Relaxed structures: GaAlP2

Biaxial strain was applied to GaAlP2 in the (0001) plane. Positive strain is tensile. The atoms and the rest of the lattice relaxed, so that the only stress is the imposed one.

GaAlP2 (P3m1), -2% biaxial strain in the (0001) plane, relaxed in PBEsol (VASP):
{"group": "P3m1", "cell": {"a": 3.769, "c": 6.393}, "sites": [["Al", "1a", 0, 0, 0.5017], ["Ga", "1b", "1/3", "2/3", 0.0027], ["P", "1a", 0, 0, 0.8727], ["P", "1b", "1/3", "2/3", 0.3709]]}

GaAlP2 (P3m1), -2% biaxial strain in the (0001) plane, relaxed in LDA (GPAW):
{"group": "P3m1", "cell": {"a": 3.757, "c": 6.375}, "sites": [["Al", "1a", 0, 0, 0.5014], ["Ga", "1b", "1/3", "2/3", 0.0031], ["P", "1a", 0, 0, 0.871], ["P", "1b", "1/3", "2/3", 0.3725]]}

GaAlP2 (P3m1), -1% biaxial strain in the (0001) plane, relaxed in PBEsol (VASP):
{"group": "P3m1", "cell": {"a": 3.807, "c": 6.363}, "sites": [["Al", "1a", 0, 0, 0.5004], ["Ga", "1b", "1/3", "2/3", 0.0016], ["P", "1a", 0, 0, 0.8736], ["P", "1b", "1/3", "2/3", 0.3724]]}

GaAlP2 (P3m1), -1% biaxial strain in the (0001) plane, relaxed in LDA (GPAW):
{"group": "P3m1", "cell": {"a": 3.795, "c": 6.342}, "sites": [["Al", "1a", 0, 0, 0.5001], ["Ga", "1b", "1/3", "2/3", 0.0019], ["P", "1a", 0, 0, 0.872], ["P", "1b", "1/3", "2/3", 0.3739]]}

GaAlP2 (P3m1), +1% biaxial strain in the (0001) plane, relaxed in PBEsol (VASP):
{"group": "P3m1", "cell": {"a": 3.884, "c": 6.305}, "sites": [["Al", "1a", 0, 0, 0.498], ["Ga", "1b", "1/3", "2/3", 0.9996], ["P", "1a", 0, 0, 0.8753], ["P", "1b", "1/3", "2/3", 0.3751]]}

GaAlP2 (P3m1), +1% biaxial strain in the (0001) plane, relaxed in LDA (GPAW):
{"group": "P3m1", "cell": {"a": 3.872, "c": 6.281}, "sites": [["Al", "1a", 0, 0, 0.4977], ["Ga", "1b", "1/3", "2/3", 0.9997], ["P", "1a", 0, 0, 0.874], ["P", "1b", "1/3", "2/3", 0.3766]]}

GaAlP2 (P3m1), +2% biaxial strain in the (0001) plane, relaxed in PBEsol (VASP):
{"group": "P3m1", "cell": {"a": 3.923, "c": 6.278}, "sites": [["Al", "1a", 0, 0, 0.4969], ["Ga", "1b", "1/3", "2/3", 0.9987], ["P", "1a", 0, 0, 0.8761], ["P", "1b", "1/3", "2/3", 0.3764]]}

GaAlP2 (P3m1), +2% biaxial strain in the (0001) plane, relaxed in LDA (GPAW):
{"group": "P3m1", "cell": {"a": 3.91, "c": 6.252}, "sites": [["Al", "1a", 0, 0, 0.4966], ["Ga", "1b", "1/3", "2/3", 0.9988], ["P", "1a", 0, 0, 0.8749], ["P", "1b", "1/3", "2/3", 0.3778]]}

GaAlP2 (P3m1), +2% biaxial strain in the (0001) plane, other dimensions held, relaxed in PBEsol (VASP):
{"group": "P3m1", "cell": {"a": 3.923, "c": 6.334}, "sites": [["Al", "1a", 0, 0, 0.4976], ["Ga", "1b", "1/3", "2/3", 0.9993], ["P", "1a", 0, 0, 0.8755], ["P", "1b", "1/3", "2/3", 0.3756]]}

GaAlP2 (P3m1), +2% biaxial strain in the (0001) plane, other dimensions held, relaxed in LDA (GPAW):
{"group": "P3m1", "cell": {"a": 3.91, "c": 6.311}, "sites": [["Al", "1a", 0, 0, 0.4973], ["Ga", "1b", "1/3", "2/3", 0.9994], ["P", "1a", 0, 0, 0.8743], ["P", "1b", "1/3", "2/3", 0.3769]]}
